MnCrIr6 (P-6m2)

This crystal was derived from CrIr3 (P63/mmc) by replacing 50% of the Cr by Mn in an ordered pattern.

Our DFT code relaxed the cell in r2SCAN, with our DFT code's soft PAW datasets, plane waves to 500 eV, Gaussian smearing of 0.1 eV. A copy was also relaxed with the hybrid HSE06 (our DFT code) and PBEsol (our DFT code).

Computing times, on virtual CPUs of a shared Intel Xeon server
Method | k-points | One run
r2SCAN (our DFT code) | 8×8×9 | 4.2 min on 1 CPU
PBEsol (our DFT code) | 8×8×9 | 2.1 min on 1 CPU
r2SCAN+rVV10 (our DFT code) | 8×8×9 | 2.8 min on 1 CPU
SCAN+rVV10 (VASP) | 8×8×9 | not given
HSE06 (our DFT code) | 7×7×7 | 1.9 min on 12 CPUs
PBEsol+DMFT (w2dynamics) | 10×10×10 | not given
One run is the wall time to compute the 8-atom cell from scratch, at fixed geometry with those k-points, plus any analysis of its bands, orbitals and charges, which differs between methods. DMFT's k-points and times are for primitive cells, which can have fewer atoms, and one run covers its bands and all the iterations of its loop.

r2SCAN tends to overstate a metal's moments. The formation energy's elemental references include antiferromagnetic fcc Mn. HSE06 tends to make a metal's bands too wide and its moments too large, so a GGA is often nearer to measurement. The density of states is a broadened average over interpolated bands, and can be 20% or more from the value at the Fermi level itself. Bulk MnCrIr6 was computed with parallel spins. At its relaxed geometry under PBEsol, one antiparallel start ends within 15 meV per magnetic atom, so the true order is left open. That test may not hold for r2SCAN, which finds much larger moments.

data_MnCrIr6
_symmetry_space_group_name_H-M 'P-6m2'
_symmetry_Int_Tables_number 187
_cell_length_a 5.422
_cell_length_b 5.422
_cell_length_c 4.322
_cell_angle_alpha 90
_cell_angle_beta 90
_cell_angle_gamma 120
loop_
_atom_site_label
_atom_site_fract_x
_atom_site_fract_y
_atom_site_fract_z
Mn1 0.3333 0.6667 0.5
Cr1 0.6667 0.3333 0
Ir1 0.3373 0.1686 0.5
Ir2 0.1679 0.3358 0

At 0 K, PBEsol finds no imaginary vibration at the zone centre. Its r2SCAN energy of mixing from CrIr3 and MnIr3 in the P63/mmc structure is −3 meV/atom.

Property | Method and value
Formation energy (eV/atom) | r2SCAN gives −0.194, PBEsol gives −0.187
Spin moment per atom (μB) | r2SCAN gives 0.39, HSE06 gives 0.54, PBEsol gives 0.27
Volume per atom (Å³) | r2SCAN gives 13.75, PBEsol gives 13.36
Bulk modulus (GPa) | r2SCAN gives 285, PBEsol gives 338
Density of states within 0.4 eV of E_F (states/eV per atom) | r2SCAN gives 0.85, HSE06 gives 0.67, PBEsol gives 0.88

It has no band gap in r2SCAN. It has none in HSE06 either. Dynamical mean-field theory (PBEsol+DMFT in w2dynamics; U = 4.5 eV and J = 0.7 eV on Cr d; U = 6 eV and J = 0.76 eV on Mn d) describes the paramagnet at 600 K. Such results depend on U and J. The paramagnet is a metal whose quasiparticles are damped, so its mass enhancement is rough. It has a mass enhancement of 1.9 and unscreened d moments of up to 1.8 μB.